Relaxed structures: Nb2VSi2

Films of Nb2VSi2 were cut with (100) or (101) faces. Each has the bulk's composition, and bare surfaces. Indices refer to the conventional cell of the ordered crystal (P4/mbm). The in-plane lattice was held at the bulk's, and all atoms relaxed.

The (100) surface of Nb2VSi2 (P4/mbm), 13.0 Å film, relaxed in r2SCAN:
20
Lattice="6.5049 0 0 0 3.5385 0 0 0 24.941" pbc="T T F"
Si 0.836 1.769 6.61
Nb 5.19 0 6.672
V 3.27 1.769 7.608
Si 5.702 1.769 8.407
Nb 1.133 0 8.705
Nb 4.421 0 9.748
Si 2.441 1.769 9.98
V 0.022 1.769 10.825
Si 4.114 1.769 11.701
Nb 2.144 0 11.946
Nb 5.396 0 12.995
Si 0.862 1.769 13.24
V 3.274 1.769 14.116
Si 5.693 1.769 14.961
Nb 1.168 0 15.193
Nb 4.386 0 16.236
Si 2.449 1.769 16.534
V 0.017 1.769 17.333
Nb 1.937 0 18.269
Si 4.089 1.769 18.331

The (100) surface of Nb2VSi2 (P4/mbm), 13.0 Å film, relaxed in PBEsol:
20
Lattice="6.4779 0 0 0 3.5149 0 0 0 24.941" pbc="T T F"
Si 0.831 1.757 6.628
Nb 5.16 0 6.705
V 3.271 1.757 7.639
Si 5.684 1.757 8.439
Nb 1.126 0 8.714
Nb 4.39 0 9.752
Si 2.42 1.757 9.989
V 0.023 1.757 10.838
Si 4.103 1.757 11.705
Nb 2.141 0 11.948
Nb 5.38 0 12.993
Si 0.864 1.757 13.236
V 3.262 1.757 14.103
Si 5.659 1.757 14.952
Nb 1.151 0 15.189
Nb 4.365 0 16.227
Si 2.445 1.757 16.502
V 0.032 1.757 17.302
Nb 1.921 0 18.236
Si 4.07 1.757 18.313

The (100) surface of Nb2VSi2 (P4/mbm), 13.0 Å film, relaxed in r2SCAN+SOC:
20
Lattice="6.5066 0 0 0 3.5379 0 0 0 24.941" pbc="T T F"
Si 0.836 1.769 6.611
Nb 5.192 0 6.672
V 3.271 1.769 7.607
Si 5.703 1.769 8.407
Nb 1.133 0 8.705
Nb 4.42 0 9.747
Si 2.441 1.769 9.98
V 0.022 1.769 10.825
Si 4.115 1.769 11.7
Nb 2.145 0 11.947
Nb 5.399 0 12.994
Si 0.862 1.769 13.241
V 3.275 1.769 14.116
Si 5.694 1.769 14.961
Nb 1.167 0 15.194
Nb 4.386 0 16.236
Si 2.45 1.769 16.534
V 0.018 1.769 17.334
Nb 1.939 0 18.269
Si 4.09 1.769 18.33

The (101) surface of Nb2VSi2 (P4/mbm), 12.4 Å film, relaxed in r2SCAN:
40
Lattice="6.5049 0 0 0 7.405 0 0 0 24.8736" pbc="T T F"
Si 0.976 1.256 6.564
Nb 4.558 4.916 6.745
Si 5.734 2.71 7.221
V 3.321 1.932 7.309
Nb 2.194 6.74 7.683
Si 2.288 4.134 7.852
Nb 5.356 0.161 8.04
V 6.434 4.824 8.605
Si 4.031 5.588 9.044
Nb 1.12 2.195 9.11
Nb 4.349 3.034 9.534
Si 0.801 6.988 9.712
V 3.22 0.334 10.062
Si 5.641 1.077 10.499
Nb 2.097 5.004 10.66
Nb 5.369 5.914 11.15
Si 2.402 2.453 11.257
V 6.489 3.199 11.657
Si 4.081 3.927 12.051
Nb 1.094 0.493 12.194
Nb 4.346 1.351 12.679
Si 0.828 5.322 12.822
V 3.236 6.05 13.217
Si 5.654 6.796 13.617
Nb 2.117 3.336 13.724
Nb 5.35 4.245 14.214
Si 2.389 0.767 14.375
V 6.472 1.51 14.812
Si 4.054 2.261 15.161
Nb 1.096 6.215 15.339
Si 0.778 3.661 15.83
Nb 4.373 7.054 15.764
V 3.181 4.425 16.269
Nb 2.104 1.683 16.833
Si 5.54 5.115 17.022
Nb 5.446 2.509 17.191
V 0.068 7.318 17.564
Si 2.481 6.539 17.653
Nb 1.305 4.333 18.128
Si 4.229 0.589 18.31

The (101) surface of Nb2VSi2 (P4/mbm), 12.4 Å film, relaxed in PBEsol:
40
Lattice="6.4779 0 0 0 7.37 0 0 0 24.8736" pbc="T T F"
Si 0.977 1.247 6.603
Nb 4.542 4.911 6.779
V 3.308 1.886 7.347
Si 5.702 2.704 7.262
Nb 2.192 6.695 7.702
Si 2.271 4.092 7.851
Nb 5.337 0.154 8.063
V 6.41 4.794 8.633
Nb 1.111 2.177 9.13
Si 4.016 5.558 9.072
Nb 4.327 3.014 9.552
Si 0.804 6.947 9.723
V 3.204 0.33 10.077
Si 5.614 1.07 10.513
Nb 2.086 4.969 10.665
Nb 5.35 5.888 11.16
Si 2.388 2.434 11.262
V 6.461 3.181 11.658
Si 4.067 3.913 12.054
Nb 1.088 0.485 12.193
Nb 4.327 1.35 12.681
Si 0.828 5.292 12.819
V 3.222 6.025 13.216
Si 5.627 6.771 13.611
Nb 2.111 3.318 13.713
Nb 5.325 4.236 14.208
Si 2.375 0.766 14.361
V 6.443 1.506 14.796
Si 4.043 2.259 15.15
Nb 1.088 6.192 15.322
Nb 4.35 7.028 15.744
Si 0.777 3.647 15.801
V 3.172 4.411 16.24
Nb 2.098 1.682 16.81
Si 5.51 5.113 17.022
Nb 5.431 2.51 17.172
V 0.069 7.319 17.527
Si 2.463 6.502 17.611
Nb 1.303 4.294 18.095
Si 4.216 0.589 18.271

The (101) surface of Nb2VSi2 (P4/mbm), 12.4 Å film, relaxed in r2SCAN+SOC:
40
Lattice="6.5066 0 0 0 7.4062 0 0 0 24.8736" pbc="T T F"
Si 0.976 1.255 6.564
Nb 4.557 4.914 6.746
Si 5.735 2.71 7.22
V 3.321 1.933 7.31
Nb 2.195 6.742 7.683
Si 2.288 4.135 7.853
Nb 5.359 0.162 8.04
V 6.435 4.825 8.606
Si 4.032 5.59 9.044
Nb 1.12 2.196 9.11
Nb 4.35 3.035 9.534
Si 0.802 6.989 9.713
V 3.221 0.334 10.062
Si 5.643 1.077 10.499
Nb 2.098 5.005 10.66
Nb 5.371 5.915 11.15
Si 2.403 2.453 11.256
V 6.491 3.2 11.656
Si 4.082 3.928 12.051
Nb 1.094 0.493 12.195
Nb 4.347 1.351 12.679
Si 0.828 5.323 12.823
V 3.238 6.051 13.217
Si 5.656 6.797 13.617
Nb 2.117 3.336 13.724
Nb 5.352 4.246 14.214
Si 2.39 0.767 14.375
V 6.474 1.51 14.812
Si 4.055 2.262 15.161
Nb 1.097 6.216 15.339
Si 0.779 3.661 15.83
Nb 4.374 7.055 15.764
V 3.182 4.426 16.268
Nb 2.105 1.683 16.833
Si 5.541 5.115 17.021
Nb 5.448 2.509 17.19
V 0.068 7.318 17.564
Si 2.482 6.541 17.653
Nb 1.304 4.337 18.128
Si 4.229 0.589 18.31
